Relaxed structures from a DFT study of H on Te's site in ZnTe (F-43m)

They can include metastable forms and reference structures, such as a clean host or a free molecule. Learned potentials proposed many of the starting structures, and made any amorphous part.

A periodic cell (HTe63Zn64, charge +1), relaxed in r2SCAN+rVV10:
128
Lattice="-12.1628 0 12.1628 0 12.1628 12.1628 -12.1628 12.1628 0" pbc="T T T"
Zn -9.107 9.102 0.023
Zn -9.122 6.082 3.044
Zn -3.094 6.123 3.048
Zn -6.11 3.058 3.055
Zn -12.095 9.15 3.06
Zn -0.359 3.381 3.371
Te -10.556 10.825 4.371
Te -4.579 4.569 4.57
Te -7.616 7.617 4.553
Te -13.725 13.642 4.587
Zn -9.151 9.196 6.005
Zn -12.091 12.144 6.048
Zn -6.11 12.154 6.048
Zn -9.123 3.043 6.082
Zn -3.087 3.05 6.115
Zn -12.141 6.09 6.092
Zn -6.115 6.094 6.092
Zn -0.023 6.106 6.101
Zn -15.178 9.122 6.076
Zn -3.062 9.122 6.082
Zn -9.108 15.186 6.103
Te -7.616 4.55 7.62
Te -10.601 7.593 7.602
Te -4.576 7.6 7.601
Te -13.629 10.637 7.567
Te -7.62 10.647 7.584
Te -16.742 13.669 7.626
Te -10.643 13.684 7.603
Te -13.691 16.724 7.604
Zn -9.101 0.024 9.1
Zn -6.102 3.046 9.148
Zn -15.177 6.08 9.119
Zn -3.06 6.085 9.119
Zn -18.223 9.118 9.115
Zn -12.136 9.107 9.107
Zn -6.118 9.109 9.107
Zn -0.021 9.112 9.107
Zn -15.153 12.158 9.09
Zn -9.123 12.162 9.122
Zn -3.101 12.151 9.076
Zn -12.165 15.208 9.125
Zn -6.092 15.205 9.119
Zn -9.127 18.245 9.122
Zn -12.09 3.066 9.154
Zn -9.149 6.002 9.201
Te -13.629 7.564 10.643
Te -16.65 10.608 10.61
Te -10.641 10.638 10.639
Te -4.586 10.63 10.632
Te -13.675 13.682 10.641
Te -7.609 13.686 10.638
Te -16.726 16.717 10.647
Te -10.642 16.726 10.639
Te -13.692 19.762 10.641
Te -7.62 7.582 10.651
Te -19.751 13.64 10.683
Te -10.546 4.359 10.838
Zn -0.379 11.823 11.815
Zn -12.088 6.043 12.14
Zn -3.098 9.08 12.149
Zn -18.156 12.12 12.12
Zn -6.112 12.15 12.148
Zn -6.108 6.051 12.154
Zn -15.154 9.092 12.157
Zn -9.124 9.123 12.162
Zn -12.153 12.164 12.16
Zn -15.194 15.203 12.162
Zn -9.128 15.204 12.162
Zn -3.115 15.192 12.172
Zn -12.168 18.243 12.158
Zn -6.093 18.248 12.16
Zn -21.219 14.859 12.501
Te -13.736 4.593 13.64
Te -19.754 10.68 13.64
Te -16.747 7.627 13.669
Te -10.642 7.597 13.686
Te -13.675 10.641 13.682
Te -7.609 10.637 13.687
H -21.799 13.674 13.683
Te -16.715 13.682 13.682
Te -10.642 13.682 13.683
Te -4.609 13.682 13.681
Te -19.762 16.681 13.722
Te -13.677 16.724 13.681
Te -7.608 16.727 13.679
Te -16.75 19.732 13.692
Te -10.643 19.76 13.681
Te -13.734 22.766 13.719
Zn -21.224 12.487 14.874
Zn -9.104 6.105 15.187
Zn -12.163 9.127 15.204
Zn -6.09 9.123 15.203
Zn -18.268 9.152 15.206
Zn -15.194 12.166 15.2
Zn -9.128 12.164 15.203
Zn -3.11 12.177 15.186
Zn -18.172 15.236 15.238
Zn -12.158 15.206 15.203
Zn -15.163 18.267 15.204
Te -13.693 7.605 16.722
Te -16.726 10.646 16.717
Te -10.643 10.638 16.727
Te -19.764 13.719 16.685
Te -13.676 13.682 16.724
Te -7.608 13.679 16.727
Te -22.775 16.744 16.745
Te -16.659 16.746 16.749
Te -10.641 16.723 16.726
Te -19.759 19.759 16.733
Te -13.636 19.788 16.721
Te -16.727 22.796 16.731
Zn -9.124 9.126 18.242
Zn -12.166 12.164 18.241
Zn -6.09 12.164 18.242
Zn -18.221 18.245 18.243
Zn -15.165 15.203 18.267
Te -16.754 13.69 19.733
Te -13.694 10.642 19.76
Te -10.642 13.678 19.766
Te -19.762 16.731 19.758
Te -13.637 16.716 19.792
Te -22.811 19.767 19.766
Te -16.699 19.761 19.761
Te -19.76 22.797 19.769
Te -13.742 13.724 22.763
Te -16.731 16.734 22.793
Te -19.764 19.77 22.796
Te -22.774 22.789 22.789

A periodic cell (HTe63Zn64, charge -1), relaxed in r2SCAN+rVV10:
128
Lattice="-12.1628 0 12.1628 0 12.1628 12.1628 -12.1628 12.1628 0" pbc="T T T"
Zn -3.013 6.032 3.019
Zn -9.131 6.1 3.043
Zn -6.055 9.085 3.044
Zn -12.113 9.243 3.023
Zn -6.099 3.048 3.05
Zn -0.26 3.308 3.338
Te -10.543 10.799 4.443
Te -4.565 4.556 4.572
Te -7.604 7.595 4.576
Te -13.721 13.652 4.611
Zn -9.151 9.194 6.02
Zn -6.083 0.017 6.092
Zn -9.142 3.044 6.111
Zn -12.162 6.144 6.054
Zn -6.111 6.064 6.115
Zn -15.193 9.147 6.067
Zn -3.036 9.095 6.072
Zn -12.096 12.136 6.069
Zn -9.072 15.168 6.098
Zn -12.154 18.233 6.096
Zn -15.277 15.194 6.157
Te -7.632 4.553 7.646
Te -10.628 7.632 7.582
Te -4.571 7.594 7.611
Te -7.601 10.643 7.599
Te -13.669 10.663 7.59
Te -10.641 13.693 7.613
Te -13.701 16.724 7.62
Te -16.805 13.696 7.694
Zn -12.123 3.166 9.143
Zn -15.186 6.102 9.101
Zn -18.234 9.134 9.119
Zn -12.16 9.125 9.108
Zn -6.111 9.105 9.136
Zn -0.009 9.128 9.137
Zn -15.205 12.168 9.123
Zn -9.12 12.163 9.121
Zn -3.096 12.15 9.054
Zn -12.169 15.207 9.136
Zn -9.224 6.034 9.189
Zn -21.248 12.179 9.154
Zn -15.245 18.236 9.16
Zn -18.406 15.173 9.287
Te -13.663 7.597 10.637
Te -16.706 10.634 10.646
Te -10.644 10.645 10.643
Te -4.571 10.643 10.631
Te -7.604 13.693 10.638
Te -10.645 16.733 10.647
Te -7.622 7.577 10.65
Te -13.69 13.691 10.652
Te -16.769 16.718 10.682
Te -13.698 19.767 10.656
Te -10.536 4.423 10.756
Te -19.949 13.674 10.849
Zn -12.142 0.192 11.981
Zn -12.054 6.05 12.049
Zn -18.272 12.14 12.147
Zn -6.093 12.163 12.15
Zn -3.065 15.17 12.113
Zn -18.244 6.095 12.158
Zn -15.183 9.114 12.158
Zn -9.123 9.113 12.161
Zn -21.254 9.165 12.195
Zn -3.006 9.191 12.184
Zn -12.166 12.166 12.163
Zn -15.23 15.203 12.185
Zn -9.124 15.211 12.164
Zn -12.16 18.265 12.178
Zn -18.337 18.192 12.253
H -11.255 1.493 12.448
Zn -21.815 13.778 13.079
Te -13.654 4.532 13.607
Te -19.909 16.576 13.582
Te -13.585 22.947 13.615
Te -16.689 7.569 13.684
Te -10.641 7.589 13.677
Te -19.719 10.616 13.736
Te -13.68 10.642 13.689
Te -7.603 10.645 13.682
Te -16.752 13.687 13.69
Te -10.644 13.688 13.685
Te -4.582 13.695 13.675
Te -13.685 16.736 13.684
Te -7.605 16.733 13.684
Te -16.723 19.794 13.665
Te -10.641 19.79 13.688
Zn -21.239 12.506 14.998
Zn -21.19 18.216 15.105
Zn -12.151 9.113 15.193
Zn -6.074 9.132 15.206
Zn -15.22 12.182 15.192
Zn -9.123 12.165 15.205
Zn -3.045 12.167 15.153
Zn -12.168 15.219 15.208
Zn -18.285 15.313 15.162
Zn -15.187 18.306 15.196
Te -13.671 7.569 16.712
Te -16.708 10.626 16.727
Te -10.647 10.643 16.723
Te -13.681 13.682 16.723
Te -7.613 13.691 16.732
Te -22.733 16.737 16.74
Te -10.643 16.734 16.728
Te -16.699 16.765 16.698
Te -19.765 19.765 16.711
Te -13.648 19.849 16.68
Te -16.716 22.833 16.714
Te -19.681 13.715 16.755
Zn -9.117 9.124 18.235
Zn -18.233 12.16 18.242
Zn -15.197 15.238 18.224
Zn -18.229 18.26 18.225
Zn -12.151 12.185 18.258
Te -13.685 10.627 19.748
Te -16.732 13.707 19.731
Te -13.671 16.768 19.725
Te -10.649 13.687 19.794
Te -19.757 16.748 19.767
Te -22.809 19.767 19.769
Te -16.714 19.783 19.75
Te -19.761 22.807 19.759
Zn -18.239 15.215 21.276
Zn -21.278 18.258 21.295
Te -13.778 13.73 22.649
Te -16.725 16.747 22.79
Te -19.763 19.782 22.811
Te -22.808 22.807 22.809

A periodic cell (HTe63Zn64, charge -3), relaxed in r2SCAN+rVV10:
128
Lattice="-12.1628 0 12.1628 0 12.1628 12.1628 -12.1628 12.1628 0" pbc="T T T"
Zn -6.073 3.034 3.047
Zn -3.006 6.006 3.031
Zn -9.135 6.092 3.044
Zn -6.043 9.047 3.046
Zn -15.123 12.175 3.031
Te -10.639 10.654 4.548
Te -4.576 4.546 4.596
Te -7.605 7.571 4.595
Te -13.658 13.741 4.557
Zn -12.186 12.175 6.048
Zn -6.154 12.169 6.041
Zn -9.138 3.028 6.125
Zn -6.125 6.028 6.141
Zn -0.027 6.101 6.125
Zn -9.169 9.11 6.086
Zn -3.059 9.111 6.103
Zn -18.23 12.153 6.09
Zn -15.222 15.153 6.107
Te -10.646 7.561 7.631
Te -4.588 7.58 7.627
Te -13.678 10.639 7.603
Te -7.624 10.62 7.608
Te -10.648 13.684 7.599
Te -13.722 16.72 7.631
Te -7.635 4.52 7.681
Te -16.769 13.681 7.656
Zn -15.197 6.082 9.121
Zn -18.245 9.126 9.121
Zn -12.175 9.1 9.124
Zn -15.217 12.147 9.123
Zn -9.134 12.163 9.121
Zn -3.122 12.159 9.073
Zn -12.171 15.205 9.119
Zn -12.15 3.113 9.176
Zn -9.264 5.956 9.246
Zn -6.138 9.08 9.161
Zn -21.231 12.177 9.196
Zn -15.26 18.21 9.181
Zn -12.155 21.278 9.15
Zn -18.377 15.07 9.266
Te -10.649 10.632 10.649
Te -4.587 10.611 10.644
Te -13.695 13.682 10.648
Te -7.602 13.68 10.646
Te -10.647 16.727 10.646
Te -7.65 7.541 10.663
Te -13.668 7.57 10.663
Te -16.719 10.625 10.654
Te -16.802 16.695 10.68
Te -13.716 19.756 10.658
Te -10.58 4.367 10.809
Te -19.937 13.713 10.831
Zn -12.006 0.328 12.063
Zn -12.136 5.964 12.126
Zn -18.319 12.158 12.116
Zn -15.142 3.046 12.176
Zn -15.203 9.095 12.161
Zn -9.144 9.083 12.183
Zn -21.275 9.185 12.173
Zn -12.18 12.155 12.165
Zn -6.069 12.163 12.174
Zn -15.25 15.194 12.177
Zn -9.124 15.206 12.164
Zn -12.17 18.262 12.172
Zn -15.203 21.303 12.228
Zn -18.385 18.139 12.28
H -22.047 12.305 13.627
Te -19.972 16.565 13.596
Te -13.633 22.89 13.591
Te -13.625 4.5 13.746
Te -16.688 7.541 13.692
Te -10.663 7.562 13.693
Te -19.681 10.569 13.734
Te -13.696 10.632 13.696
Te -7.607 10.634 13.685
Zn -23.003 13.651 13.713
Te -16.767 13.669 13.688
Te -10.649 13.678 13.688
Te -4.548 13.684 13.688
Te -13.695 16.721 13.683
Te -7.603 16.723 13.687
Te -16.771 19.736 13.671
Te -10.644 19.781 13.684
Zn -21.345 12.266 15.13
Zn -18.334 15.284 15.131
Zn -12.164 9.092 15.205
Zn -15.243 12.166 15.203
Zn -9.121 12.155 15.213
Zn -23.999 15.12 15.168
Zn -12.177 15.208 15.213
Zn -21.224 18.192 15.173
Zn -15.232 18.257 15.202
Zn -18.229 21.287 15.218
Zn -12.2 21.357 15.158
Te -13.71 7.59 16.736
Te -16.741 10.623 16.742
Te -10.653 10.635 16.73
Te -19.796 13.694 16.691
Te -13.692 13.669 16.729
Te -7.606 13.68 16.735
Te -16.746 16.711 16.703
Te -10.646 16.718 16.733
Te -19.765 19.769 16.72
Te -13.685 19.783 16.694
Te -16.697 22.826 16.708
Te -22.803 16.815 16.793
Zn -21.302 15.223 18.218
Zn -15.226 15.207 18.236
Zn -18.246 18.246 18.23
Zn -12.186 18.263 18.238
Zn -15.205 21.288 18.24
Zn -12.161 12.169 18.277
Zn -21.281 21.282 18.25
Te -16.787 13.674 19.714
Te -13.694 16.723 19.744
Te -13.698 10.623 19.776
Te -10.651 13.67 19.805
Te -19.763 16.719 19.767
Te -22.811 19.767 19.776
Te -16.725 19.76 19.764
Te -19.765 22.805 19.763
Zn -18.238 15.213 21.286
Zn -21.279 18.25 21.282
Te -13.79 13.693 22.682
Te -16.717 16.717 22.814
Te -19.772 19.767 22.811
Te -22.821 22.792 22.784
Zn -18.243 18.246 24.31

A periodic cell (HTe63Zn64, charge -2, atomic moments summing to 0.5 μB), relaxed in r2SCAN+rVV10:
128
Lattice="-12.1628 0 12.1628 0 12.1628 12.1628 -12.1628 12.1628 0" pbc="T T T"
Zn -6.078 3.034 3.046
Zn -3.025 6.031 3.017
Zn -9.127 6.082 3.049
Zn -6.095 9.108 3.033
Zn -12.138 9.167 3.047
Zn -15.157 12.203 3.043
Te -4.561 4.543 4.577
Te -7.598 7.576 4.582
Te -10.598 10.636 4.578
Te -13.644 13.715 4.568
Zn -9.131 3.031 6.115
Zn -6.111 6.031 6.122
Zn -12.174 6.094 6.082
Zn -0.003 6.09 6.096
Zn -15.198 9.126 6.079
Zn -9.146 9.08 6.113
Zn -3.06 9.097 6.067
Zn -12.154 12.145 6.064
Zn -18.226 12.16 6.081
Zn -6.129 12.159 6.053
Zn -15.209 15.172 6.104
Te -10.64 7.546 7.645
Te -4.576 7.578 7.612
Te -13.674 10.634 7.604
Te -7.609 10.618 7.614
Te -16.747 13.677 7.638
Te -10.64 13.682 7.598
Te -13.692 16.723 7.615
Te -7.62 4.521 7.658
Zn -3.137 12.13 9.043
Zn -15.194 6.087 9.117
Zn -18.237 9.129 9.116
Zn -12.164 9.099 9.123
Zn -0.004 9.123 9.124
Zn -15.206 12.15 9.121
Zn -9.129 12.159 9.119
Zn -12.162 15.198 9.12
Zn -12.136 3.116 9.176
Zn -9.236 5.941 9.237
Zn -6.128 9.067 9.15
Zn -21.194 12.22 9.168
Zn -18.348 15.088 9.235
Zn -15.238 18.216 9.156
Te -16.722 10.635 10.645
Te -10.641 10.632 10.645
Te -4.587 10.613 10.64
Te -13.687 13.681 10.646
Te -7.601 13.68 10.643
Te -10.643 16.724 10.644
Te -13.691 19.76 10.647
Te -7.636 7.533 10.657
Te -13.673 7.581 10.653
Te -16.77 16.7 10.66
Te -10.567 4.367 10.808
Te -19.917 13.749 10.809
Zn -12.115 5.992 12.089
Zn -18.305 12.189 12.093
Zn -15.177 3.038 12.156
Zn -18.241 6.087 12.155
Zn -15.202 9.11 12.154
Zn -9.13 9.083 12.164
Zn -21.273 9.152 12.184
Zn -12.169 12.154 12.157
Zn -6.08 12.157 12.168
Zn -15.237 15.197 12.168
Zn -9.122 15.204 12.163
Zn -12.165 18.251 12.173
Zn -15.184 21.312 12.184
Zn -18.337 18.153 12.259
H -11.411 1.402 12.373
Te -19.927 16.58 13.585
Te -13.617 22.88 13.648
Te -13.645 4.519 13.69
Te -16.715 7.583 13.689
Te -10.645 7.56 13.675
Te -19.752 10.646 13.702
Te -13.686 10.636 13.688
Te -7.607 10.631 13.68
Te -16.761 13.681 13.678
Te -10.645 13.679 13.683
Te -4.556 13.682 13.68
Te -13.69 16.719 13.682
Te -7.6 16.721 13.685
Te -16.731 19.76 13.667
Te -10.64 19.768 13.687
Zn -22.827 13.629 13.864
Zn -21.353 12.276 15.122
Zn -18.322 15.282 15.142
Zn -21.192 18.203 15.148
Zn -12.145 9.099 15.184
Zn -15.228 12.181 15.185
Zn -9.119 12.157 15.206
Zn -24.152 15.189 15.192
Zn -12.169 15.208 15.207
Zn -15.214 18.259 15.201
Zn -18.222 21.292 15.202
Te -13.689 7.585 16.71
Te -16.731 10.634 16.719
Te -10.648 10.637 16.724
Te -19.764 13.687 16.711
Te -13.687 13.676 16.725
Te -7.605 13.678 16.73
Te -16.734 16.726 16.701
Te -10.643 16.716 16.731
Te -19.751 19.774 16.715
Te -13.674 19.783 16.704
Te -16.692 22.822 16.707
Te -22.769 16.784 16.76
Zn -21.273 15.204 18.225
Zn -15.214 15.22 18.228
Zn -18.238 18.25 18.229
Zn -21.271 21.289 18.24
Zn -12.151 12.177 18.264
Te -13.698 10.622 19.744
Te -16.773 13.689 19.717
Te -10.647 13.678 19.799
Te -19.761 16.73 19.766
Te -13.688 16.725 19.753
Te -22.802 19.771 19.769
Te -16.72 19.764 19.76
Te -19.756 22.807 19.759
Zn -18.246 15.213 21.284
Zn -21.28 18.25 21.286
Te -13.815 13.685 22.659
Te -16.722 16.724 22.806
Te -19.766 19.771 22.808
Te -22.784 22.791 22.766
Zn -12.21 12.205 24.115

A periodic cell (HTe63Zn64, atomic moments summing to 0.5 μB), relaxed in r2SCAN+rVV10:
128
Lattice="-12.1628 0 12.1628 0 12.1628 12.1628 -12.1628 12.1628 0" pbc="T T T"
Zn -0.274 3.312 3.333
Te -10.631 10.676 4.482
Te -4.561 4.56 4.557
Te -7.61 7.603 4.553
Te -13.697 13.621 4.574
Zn -9.148 9.158 6.036
Zn -3.047 3.041 6.081
Zn -6.091 6.098 6.072
Zn -12.114 12.109 6.08
Zn -9.058 15.112 6.064
Te -7.605 4.56 7.602
Te -10.647 7.606 7.588
Te -4.564 7.6 7.599
Te -13.684 10.633 7.599
Te -7.606 10.635 7.586
Te -16.725 13.68 7.601
Te -10.641 13.671 7.599
Te -13.682 16.72 7.598
Zn -6.082 3.042 9.116
Zn -9.129 6.099 9.104
Zn -3.043 6.09 9.12
Zn -12.163 9.117 9.119
Zn -6.081 9.133 9.114
Zn -15.201 12.157 9.123
Zn -9.114 12.151 9.113
Zn -12.158 15.199 9.119
Zn -6.061 15.17 9.109
Zn -9.114 18.213 9.105
Zn -12.153 21.3 9.147
Te -10.684 4.552 10.627
Te -13.686 7.588 10.639
Te -7.601 7.594 10.643
Te -16.724 10.632 10.639
Te -10.644 10.637 10.641
Te -4.55 10.631 10.645
Te -19.75 13.619 10.629
Te -13.683 13.678 10.642
Te -7.599 13.672 10.64
Te -16.727 16.72 10.644
Te -10.643 16.715 10.641
Te -13.682 19.758 10.643
Zn -8.827 3.311 11.889
Zn -3.021 15.114 12.113
Zn -12.152 6.113 12.173
Zn -15.205 9.116 12.162
Zn -9.114 9.131 12.154
Zn -18.242 12.106 12.211
Zn -6.076 12.148 12.15
Zn -12.162 12.162 12.163
Zn -15.206 15.2 12.167
Zn -9.118 15.197 12.157
Zn -12.155 18.249 12.169
Zn -6.061 18.211 12.158
Zn -18.225 18.265 12.167
Zn -15.173 21.303 12.175
Zn -24.011 12.292 12.459
Te -13.7 4.551 13.638
H -22.868 12.876 13.607
Te -16.741 7.608 13.675
Te -10.642 7.613 13.683
Te -13.683 10.636 13.681
Te -7.601 10.638 13.685
Te -19.844 10.674 13.692
Te -16.724 13.67 13.682
Te -10.642 13.68 13.684
Te -4.562 13.671 13.681
Te -19.731 16.722 13.737
Te -13.683 16.715 13.682
Te -7.599 16.715 13.685
Te -16.711 19.764 13.692
Te -10.642 19.767 13.683
Te -13.63 22.813 13.67
Zn -21.658 12.385 14.83
Zn -15.226 6.101 15.194
Zn -9.129 6.113 15.195
Zn -12.171 9.13 15.211
Zn -18.292 9.158 15.176
Zn -3.045 12.114 15.153
Zn -15.21 12.151 15.211
Zn -9.123 12.162 15.202
Zn -12.167 15.198 15.208
Zn -6.081 15.199 15.198
Zn -15.215 18.215 15.212
Zn -9.129 18.249 15.196
Zn -18.244 21.282 15.203
Zn -12.187 21.27 15.233
Zn -18.257 15.113 15.266
Te -19.878 13.574 16.606
Te -13.684 7.593 16.722
Te -16.74 10.634 16.716
Te -10.639 10.637 16.724
Te -13.684 13.671 16.726
Te -7.6 13.679 16.725
Te -16.73 16.683 16.729
Te -10.639 16.716 16.726
Te -13.691 19.724 16.739
Te -19.756 19.753 16.731
Te -16.719 22.795 16.725
Te -22.75 16.721 16.754
Zn -15.212 9.133 18.243
Zn -12.173 12.147 18.249
Zn -18.286 12.192 18.2
Zn -6.082 12.158 18.24
Zn -9.126 15.199 18.245
Zn -18.238 18.214 18.247
Zn -21.284 21.281 18.244
Zn -15.201 21.265 18.244
Zn -12.16 6.099 18.26
Zn -15.213 15.171 18.264
Zn -12.164 18.216 18.263
Te -13.681 10.631 19.773
Te -16.715 13.637 19.771
Te -10.64 13.668 19.762
Te -19.757 16.683 19.754
Te -13.675 16.681 19.783
Te -16.717 19.737 19.766
Te -22.798 19.762 19.774
Te -19.757 22.793 19.767
Zn -9.167 12.11 21.278
Zn -15.156 12.181 21.331
Zn -12.207 15.114 21.303
Zn -15.199 18.21 21.284
Zn -18.239 21.261 21.285
Te -16.703 16.681 22.807
Te -19.746 19.718 22.792
Te -13.563 13.576 22.921
Te -22.811 22.804 22.85
Zn -21.251 21.262 24.298

A periodic cell (HTe63Zn64, charge -1), relaxed in r2SCAN+rVV10:
128
Lattice="-12.1628 0 12.1628 0 12.1628 12.1628 -12.1628 12.1628 0" pbc="T T T"
Zn -6.059 3.04 3.034
Zn -9.117 6.099 3.029
Zn -12.146 9.148 3.066
Zn -15.155 12.191 3.073
Te -10.653 10.817 4.402
Te -7.604 7.637 4.53
Te -4.56 4.568 4.563
Te -13.691 13.727 4.607
Zn -9.139 9.264 5.942
Zn -9.104 3.041 6.072
Zn -3.067 3.048 6.104
Zn -12.142 6.086 6.081
Zn -6.095 6.114 6.057
Zn -0.011 6.11 6.116
Zn -15.183 9.114 6.098
Zn -12.182 12.141 6.064
Zn -18.222 12.153 6.085
Te -10.609 7.669 7.529
Te -7.594 4.562 7.6
Te -4.564 7.606 7.598
Te -13.675 10.628 7.628
Te -7.606 10.673 7.568
Te -16.733 13.677 7.634
Te -10.635 13.695 7.57
Te -13.695 16.73 7.62
Zn -15.169 6.059 9.141
Zn -9.115 6.141 9.062
Zn -3.057 6.085 9.131
Zn -18.219 9.096 9.143
Zn -12.142 9.104 9.128
Zn -6.092 9.149 9.091
Zn -15.197 12.151 9.141
Zn -9.126 12.185 9.099
Zn -18.265 15.187 9.143
Zn -12.144 15.2 9.105
Zn -9.081 18.225 9.142
Zn -12.163 21.243 9.09
Te -10.657 4.594 10.602
Te -7.595 7.61 10.637
Te -10.632 10.648 10.639
Te -4.555 10.647 10.633
Te -13.676 13.688 10.643
Te -7.587 13.681 10.641
Te -10.638 16.722 10.645
Te -13.687 19.757 10.645
Te -13.64 7.567 10.667
Te -16.705 10.621 10.664
Te -19.759 13.607 10.673
Te -16.742 16.718 10.656
Zn -8.837 3.327 11.905
Zn -15.062 3.012 12.219
Zn -18.169 6.047 12.17
Zn -12.172 6.04 12.24
Zn -6.083 6.096 12.18
Zn -21.167 9.131 12.195
Zn -15.184 9.089 12.172
Zn -9.114 9.133 12.161
Zn -3.032 9.143 12.158
Zn -24.113 12.031 12.23
Zn -12.159 12.163 12.164
Zn -6.059 12.177 12.168
Zn -15.204 15.2 12.17
Zn -9.106 15.209 12.159
Zn -12.144 18.261 12.171
Zn -18.247 12.049 12.26
H -22.87 12.594 13.131
Te -16.678 7.567 13.71
Te -10.631 7.608 13.691
Te -13.676 10.641 13.686
Te -7.583 10.643 13.687
Te -16.728 13.682 13.684
Te -10.632 13.683 13.682
Te -4.524 13.68 13.691
Te -13.677 16.726 13.679
Te -7.585 16.721 13.683
Te -16.71 19.77 13.688
Te -10.627 19.786 13.675
Te -13.673 22.808 13.688
Te -13.498 4.413 13.807
Te -19.884 10.742 13.767
Te -19.742 16.742 13.76
Zn -22.568 13.084 14.829
Zn -18.286 9.178 15.098
Zn -15.115 6.007 15.188
Zn -12.159 9.126 15.212
Zn -15.213 12.162 15.207
Zn -9.11 12.164 15.204
Zn -12.16 15.204 15.202
Zn -15.198 18.239 15.21
Zn -18.219 21.301 15.216
Zn -9.146 6.119 15.261
Zn -23.93 14.983 15.288
Zn -18.266 15.119 15.291
Te -19.918 13.604 16.593
Te -13.686 7.606 16.73
Te -10.618 10.63 16.73
Te -16.759 10.652 16.703
Te -13.674 13.677 16.721
Te -7.578 13.674 16.725
Te -16.716 16.708 16.728
Te -10.629 16.721 16.717
Te -19.722 19.772 16.742
Te -13.674 19.758 16.726
Te -16.688 22.807 16.732
Te -22.762 16.785 16.826
Zn -15.232 9.149 18.217
Zn -12.156 12.148 18.235
Zn -18.309 12.245 18.159
Zn -21.185 15.192 18.223
Zn -15.193 15.198 18.254
Zn -18.22 18.23 18.267
Zn -21.259 21.28 18.261
Te -10.622 13.664 19.75
Te -13.677 10.627 19.756
Te -16.698 13.653 19.762
Te -19.709 16.704 19.801
Te -13.648 16.704 19.774
Te -22.767 19.742 19.777
Te -16.69 19.746 19.784
Te -19.728 22.789 19.775
Zn -15.144 12.174 21.316
Zn -12.161 15.142 21.29
Zn -18.174 15.188 21.308
Zn -21.306 24.283 21.274
Te -22.751 22.679 22.745
Te -19.707 19.718 22.825
Te -13.549 13.595 22.895
Te -16.626 16.667 22.852

A periodic cell (HTe63Zn64, charge -1), relaxed in r2SCAN+rVV10:
128
Lattice="-12.1628 0 12.1628 0 12.1628 12.1628 -12.1628 12.1628 0" pbc="T T T"
Zn -6.071 3.043 3.032
Zn -9.127 6.104 3.03
Zn -12.149 9.159 3.073
Zn -15.159 12.195 3.071
Te -10.653 10.829 4.401
Te -7.617 7.644 4.532
Te -4.569 4.57 4.564
Te -13.698 13.729 4.607
Zn -9.159 9.266 5.952
Zn -9.114 3.045 6.075
Zn -3.073 3.05 6.104
Zn -12.148 6.085 6.084
Zn -6.105 6.119 6.055
Zn -0.021 6.113 6.111
Zn -15.184 9.115 6.099
Zn -12.188 12.144 6.061
Zn -18.225 12.157 6.078
Te -10.621 7.666 7.537
Te -7.6 4.564 7.599
Te -4.571 7.61 7.596
Te -13.674 10.629 7.628
Te -7.614 10.676 7.567
Te -16.736 13.675 7.633
Te -10.644 13.698 7.575
Te -13.701 16.732 7.62
Zn -15.177 6.059 9.143
Zn -9.124 6.133 9.072
Zn -3.061 6.088 9.13
Zn -18.221 9.099 9.142
Zn -12.149 9.103 9.134
Zn -0.017 9.08 9.077
Zn -6.1 9.152 9.093
Zn -15.199 12.15 9.139
Zn -9.134 12.188 9.1
Zn -18.269 15.188 9.14
Zn -12.152 15.203 9.107
Zn -9.093 18.231 9.136
Te -10.664 4.588 10.613
Te -7.6 7.609 10.638
Te -10.637 10.647 10.641
Te -4.561 10.65 10.636
Te -13.68 13.685 10.644
Te -7.593 13.683 10.64
Te -10.642 16.724 10.645
Te -13.691 19.762 10.645
Te -13.652 7.567 10.671
Te -16.712 10.627 10.662
Te -19.764 13.606 10.667
Te -16.744 16.716 10.656
Zn -8.835 3.325 11.907
Zn -15.074 3.016 12.226
Zn -12.186 6.04 12.244
Zn -18.18 6.05 12.169
Zn -21.176 9.135 12.19
Zn -15.198 9.09 12.175
Zn -9.12 9.133 12.164
Zn -3.028 9.153 12.162
Zn -24.098 12.033 12.218
Zn -12.166 12.159 12.165
Zn -6.068 12.179 12.168
Zn -15.206 15.198 12.172
Zn -9.112 15.209 12.158
Zn -18.244 18.261 12.182
Zn -12.147 18.263 12.172
Zn -18.254 12.055 12.259
H -22.831 12.568 13.105
Te -16.693 7.572 13.713
Te -10.636 7.607 13.689
Te -13.685 10.639 13.687
Te -7.59 10.643 13.688
Te -16.733 13.683 13.687
Te -10.639 13.681 13.682
Te -4.535 13.682 13.69
Te -13.679 16.724 13.682
Te -7.595 16.726 13.684
Te -16.707 19.775 13.689
Te -10.636 19.792 13.676
Te -13.663 22.822 13.686
Te -13.511 4.417 13.81
Te -19.9 10.755 13.76
Te -19.743 16.743 13.76
Zn -22.565 13.1 14.789
Zn -18.311 9.184 15.096
Zn -15.13 6.013 15.192
Zn -12.166 9.124 15.209
Zn -15.223 12.16 15.207
Zn -9.119 12.163 15.204
Zn -12.164 15.202 15.205
Zn -15.198 18.241 15.213
Zn -18.223 21.301 15.217
Zn -9.154 6.115 15.259
Zn -23.941 14.986 15.288
Zn -18.27 15.121 15.298
Te -19.93 13.614 16.594
Te -13.694 7.609 16.731
Te -10.631 10.633 16.728
Te -16.777 10.657 16.7
Te -13.684 13.678 16.722
Te -7.591 13.678 16.724
Te -16.722 16.715 16.728
Te -10.636 16.723 16.718
Te -19.731 19.77 16.74
Te -13.674 19.759 16.727
Te -16.689 22.808 16.731
Te -22.775 16.791 16.825
Zn -15.249 9.155 18.21
Zn -12.166 12.151 18.236
Zn -18.323 12.256 18.159
Zn -21.2 15.201 18.224
Zn -15.202 15.201 18.255
Zn -18.229 18.232 18.269
Zn -21.266 21.282 18.255
Te -13.691 10.631 19.752
Te -16.704 13.658 19.766
Te -10.629 13.667 19.75
Te -19.721 16.705 19.801
Te -13.656 16.706 19.776
Te -22.779 19.745 19.768
Te -16.693 19.745 19.783
Te -19.729 22.79 19.768
Zn -9.144 12.12 21.264
Zn -15.145 12.183 21.323
Zn -12.167 15.147 21.29
Zn -18.18 15.194 21.308
Te -22.756 22.672 22.727
Te -19.716 19.721 22.821
Te -13.549 13.605 22.904
Te -16.634 16.669 22.853
